Relaxed structures: CdAl2S4

Biaxial strain was applied to CdAl2S4 in the (110) plane. Positive strain is tensile. The atoms and the rest of the lattice relaxed, so that the only stress is the imposed one.

CdAl2S4 (I-4), -1.2% biaxial strain in the (110) plane, relaxed in r2SCAN (VASP):
{"group": "C2", "cell": {"a": 7.817, "b": 10.029, "c": 5.579, "beta": 134.33}, "sites": [["Al", "2a", 0, 0.5003, 0], ["Al", "2b", 0, 0.7506, 0.5], ["Cd", "2a", 0, 0.0026, 0], ["S", "4c", 0.2221, 0.6344, 0.4543], ["S", "4c", 0.236, 0.3639, 0.015]]}

CdAl2S4 (I-4), -1.2% biaxial strain in the (110) plane, relaxed in PBEsol (VASP):
{"group": "C2", "cell": {"a": 7.716, "b": 10.023, "c": 5.507, "beta": 134.36}, "sites": [["Al", "2a", 0, 0.5003, 0], ["Al", "2b", 0, 0.7507, 0.5], ["Cd", "2a", 0, 0.0024, 0], ["S", "4c", 0.2301, 0.6367, 0.4579], ["S", "4c", 0.2316, 0.3616, 0.0027]]}

CdAl2S4 (I-4), +1.2% biaxial strain in the (110) plane, relaxed in r2SCAN (VASP):
{"group": "C2", "cell": {"a": 7.849, "b": 10.272, "c": 5.599, "beta": 134.36}, "sites": [["Al", "2a", 0, 0.4998, 0], ["Al", "2b", 0, 0.2495, 0.5], ["Cd", "2a", 0, 0.9976, 0], ["S", "4c", 0.2184, 0.3676, 0.4537], ["S", "4c", 0.239, 0.6339, 0.0214]]}

CdAl2S4 (I-4), +1.2% biaxial strain in the (110) plane, relaxed in PBEsol (VASP):
{"group": "C2", "cell": {"a": 7.75, "b": 10.267, "c": 5.528, "beta": 134.37}, "sites": [["Al", "2a", 0, 0.4998, 0], ["Al", "2b", 0, 0.2494, 0.5], ["Cd", "2a", 0, 0.9977, 0], ["S", "4c", 0.2263, 0.3656, 0.4574], ["S", "4c", 0.2349, 0.636, 0.0096]]}

CdAl2S4 (I-4), +2.4% biaxial strain in the (110) plane, relaxed in r2SCAN (VASP):
{"group": "C2", "cell": {"a": 7.79, "b": 10.394, "c": 5.606, "beta": 133.73}, "sites": [["Al", "2a", 0, 0.4996, 0], ["Al", "2b", 0, 0.249, 0.5], ["Cd", "2a", 0, 0.9955, 0], ["S", "4c", 0.2169, 0.3694, 0.452], ["S", "4c", 0.2424, 0.6335, 0.0273]]}

CdAl2S4 (I-4), +2.4% biaxial strain in the (110) plane, relaxed in PBEsol (VASP):
{"group": "C2", "cell": {"a": 7.697, "b": 10.388, "c": 5.536, "beta": 133.76}, "sites": [["Al", "2a", 0, 0.4996, 0], ["Al", "2b", 0, 0.2489, 0.5], ["Cd", "2a", 0, 0.9957, 0], ["S", "4c", 0.2247, 0.3674, 0.4559], ["S", "4c", 0.2385, 0.6355, 0.0159]]}

CdAl2S4 (I-4), +2.4% biaxial strain in the (110) plane, other dimensions held, relaxed in r2SCAN (VASP):
{"group": "C2", "cell": {"a": 7.912, "b": 10.394, "c": 5.662, "beta": 134.32}, "sites": [["Al", "2a", 0, 0.5005, 0], ["Al", "2b", 0, 0.2505, 0.5], ["Cd", "2a", 0, 0.0023, 0], ["S", "4c", 0.213, 0.3679, 0.9704], ["S", "4c", 0.2386, 0.6304, 0.4531]]}

CdAl2S4 (I-4), +2.4% biaxial strain in the (110) plane, other dimensions held, relaxed in PBEsol (VASP):
{"group": "C2", "cell": {"a": 7.81, "b": 10.388, "c": 5.589, "beta": 134.32}, "sites": [["Al", "2a", 0, 0.5005, 0], ["Al", "2b", 0, 0.2506, 0.5], ["Cd", "2a", 0, 0.0023, 0], ["S", "4c", 0.2206, 0.366, 0.9818], ["S", "4c", 0.2347, 0.6323, 0.457]]}
